Relaxed structures: LaIr3Ni2

One point defect at a time was put into LaIr3Ni2: La-on-Ni antisite; Ir-on-Ni antisite; La vacancy. The perfect cell has 36 atoms. Its lattice was held, and the atoms relaxed.

A neutral La-on-Ni antisite in LaIr3Ni2 (P6/mmm), 36-atom cell, relaxed in r2SCAN:
{"group": "R32", "cell": {"a": 9.136, "c": 24.21}, "sites": [["Ir", "18f", 0.0013, 0.1679, 0.7502], ["Ir", "18f", 0.0013, 0.1721, 0.4097], ["Ir", "18f", 0.0013, 0.1656, 0.0846], ["La", "3b", 0, 0, 0.5], ["La", "9d", 0, 0.6663, 0], ["La", "9e", 0, 0.6461, 0.5], ["Ni", "3a", 0, 0, 0], ["Ni", "6c", 0, 0, 0.1679], ["Ni", "6c", 0, 0, 0.3306], ["Ni", "9d", 0, 0.3197, 0], ["Ni", "9e", 0, 0.3259, 0.5]]}

A neutral La-on-Ni antisite in LaIr3Ni2 (P6/mmm), 36-atom cell, relaxed in PBEsol:
{"group": "R32", "cell": {"a": 9.071, "c": 24.131}, "sites": [["Ir", "18f", 0.0012, 0.172, 0.4099], ["Ir", "18f", 0.0014, 0.1657, 0.0848], ["Ir", "18f", 0.0017, 0.1681, 0.7501], ["La", "3b", 0, 0, 0.5], ["La", "9d", 0, 0.6656, 0], ["La", "9e", 0, 0.6481, 0.5], ["Ni", "3a", 0, 0, 0], ["Ni", "6c", 0, 0, 0.168], ["Ni", "6c", 0, 0, 0.3308], ["Ni", "9d", 0, 0.3186, 0], ["Ni", "9e", 0, 0.3259, 0.5]]}

A neutral Ir-on-Ni antisite in LaIr3Ni2 (P6/mmm), 36-atom cell, relaxed in r2SCAN:
{"group": "R32", "cell": {"a": 9.136, "c": 24.21}, "sites": [["Ir", "3b", 0, 0, 0.5], ["Ir", "18f", 0.0001, 0.1673, 0.2502], ["Ir", "18f", 0.0002, 0.1683, 0.5854], ["Ir", "18f", 0.0003, 0.1663, 0.0838], ["La", "9d", 0, 0.6658, 0], ["La", "9e", 0, 0.6604, 0.5], ["Ni", "3a", 0, 0, 0], ["Ni", "6c", 0, 0, 0.1672], ["Ni", "6c", 0, 0, 0.3322], ["Ni", "9d", 0, 0.328, 0], ["Ni", "9e", 0, 0.329, 0.5]]}

A neutral Ir-on-Ni antisite in LaIr3Ni2 (P6/mmm), 36-atom cell, relaxed in PBEsol:
{"group": "R32", "cell": {"a": 9.071, "c": 24.131}, "sites": [["Ir", "3b", 0, 0, 0.5], ["Ir", "18f", 0, 0.1673, 0.2502], ["Ir", "18f", 0.0002, 0.1663, 0.0839], ["Ir", "18f", 0.0003, 0.1683, 0.5854], ["La", "9d", 0, 0.6657, 0], ["La", "9e", 0, 0.6603, 0.5], ["Ni", "3a", 0, 0, 0], ["Ni", "6c", 0, 0, 0.1672], ["Ni", "6c", 0, 0, 0.3322], ["Ni", "9d", 0, 0.3275, 0], ["Ni", "9e", 0, 0.3284, 0.5]]}

A neutral La vacancy in LaIr3Ni2 (P6/mmm), 36-atom cell, relaxed in r2SCAN:
{"group": "R-3m", "cell": {"a": 9.136, "c": 24.21}, "sites": [["Ir", "18h", 0.0006, 0.5003, 0.0802], ["Ir", "18h", 0.0022, 0.5011, 0.5815], ["Ir", "18h", 0.003, 0.5015, 0.7506], ["La", "3b", 0, 0, 0.5], ["La", "6c", 0, 0, 0.1651], ["La", "6c", 0, 0, 0.3327], ["Ni", "18f", 0, 0.3106, 0], ["Ni", "18g", 0, 0.3274, 0.5]]}

A neutral La vacancy in LaIr3Ni2 (P6/mmm), 36-atom cell, relaxed in PBEsol:
{"group": "R-3m", "cell": {"a": 9.071, "c": 24.131}, "sites": [["Ir", "18h", 0.0009, 0.5004, 0.0801], ["Ir", "18h", 0.0021, 0.501, 0.5814], ["Ir", "18h", 0.0031, 0.5016, 0.7506], ["La", "3b", 0, 0, 0.5], ["La", "6c", 0, 0, 0.1655], ["La", "6c", 0, 0, 0.3327], ["Ni", "18f", 0, 0.3115, 0], ["Ni", "18g", 0, 0.327, 0.5]]}
